Relaxed structures: MgZnSe2

Shear strain was applied to MgZnSe2 between [11-20] and [0001]. The strain is the decrease of the right angle between them, in hundredths of a radian. Indices refer to the conventional cell of the ordered crystal (R-3m). On the cubic axes of the simpler crystal in which Mg and Zn aren't told apart, [0001] is of the type <111> and [11-20] is of the type <110>. Only the atoms relaxed in the strained cells.

MgZnSe2 (R-3m), relaxed in r2SCAN (VASP):
{"group": "R-3m", "cell": {"a": 3.817, "c": 18.673}, "sites": [["Mg", "3b", 0, 0, 0.5], ["Se", "6c", 0, 0, 0.2526], ["Zn", "3a", 0, 0, 0]]}

MgZnSe2 (R-3m), +1.12% shear strain between [11-20] and [0001], relaxed in r2SCAN (VASP):
{"group": "P-1", "cell": {"a": 3.816, "b": 3.816, "c": 6.583, "alpha": 89.7, "beta": 73.47, "gamma": 60.0}, "sites": [["Mg", "1g", 0, 0.5, 0.5], ["Se", "2i", 0.4994, 0.2484, 0.7579], ["Zn", "1a", 0, 0, 0]]}

MgZnSe2 (R-3m), +1.12% shear strain between [11-20] and [0001], relaxed in PBEsol (VASP):
{"group": "P-1", "cell": {"a": 3.795, "b": 3.795, "c": 6.553, "alpha": 89.7, "beta": 73.48, "gamma": 60.0}, "sites": [["Mg", "1g", 0, 0.5, 0.5], ["Se", "2i", 0.4981, 0.2491, 0.7604], ["Zn", "1a", 0, 0, 0]]}

MgZnSe2 (R-3m), +2.25% shear strain between [11-20] and [0001], relaxed in r2SCAN (VASP):
{"group": "P-1", "cell": {"a": 3.816, "b": 3.816, "c": 6.563, "alpha": 89.39, "beta": 73.73, "gamma": 60.0}, "sites": [["Mg", "1g", 0, 0.5, 0.5], ["Se", "2i", 0.4953, 0.7555, 0.2423], ["Zn", "1a", 0, 0, 0]]}

MgZnSe2 (R-3m), +2.25% shear strain between [11-20] and [0001], relaxed in PBEsol (VASP):
{"group": "P-1", "cell": {"a": 3.795, "b": 3.795, "c": 6.533, "alpha": 89.39, "beta": 73.75, "gamma": 60.0}, "sites": [["Mg", "1g", 0, 0.5, 0.5], ["Se", "2i", 0.4964, 0.7546, 0.2398], ["Zn", "1a", 0, 0, 0]]}

MgZnSe2 (R-3m), +3.38% shear strain between [11-20] and [0001], relaxed in r2SCAN (VASP):
{"group": "P-1", "cell": {"a": 3.816, "b": 3.816, "c": 6.543, "alpha": 89.08, "beta": 74.0, "gamma": 60.01}, "sites": [["Mg", "1g", 0, 0.5, 0.5], ["Se", "2i", 0.4895, 0.759, 0.2427], ["Zn", "1a", 0, 0, 0]]}

MgZnSe2 (R-3m), +3.38% shear strain between [11-20] and [0001], relaxed in PBEsol (VASP):
{"group": "P-1", "cell": {"a": 3.795, "b": 3.795, "c": 6.513, "alpha": 89.08, "beta": 74.02, "gamma": 60.01}, "sites": [["Mg", "1g", 0, 0.5, 0.5], ["Se", "2i", 0.4908, 0.7578, 0.2402], ["Zn", "1a", 0, 0, 0]]}
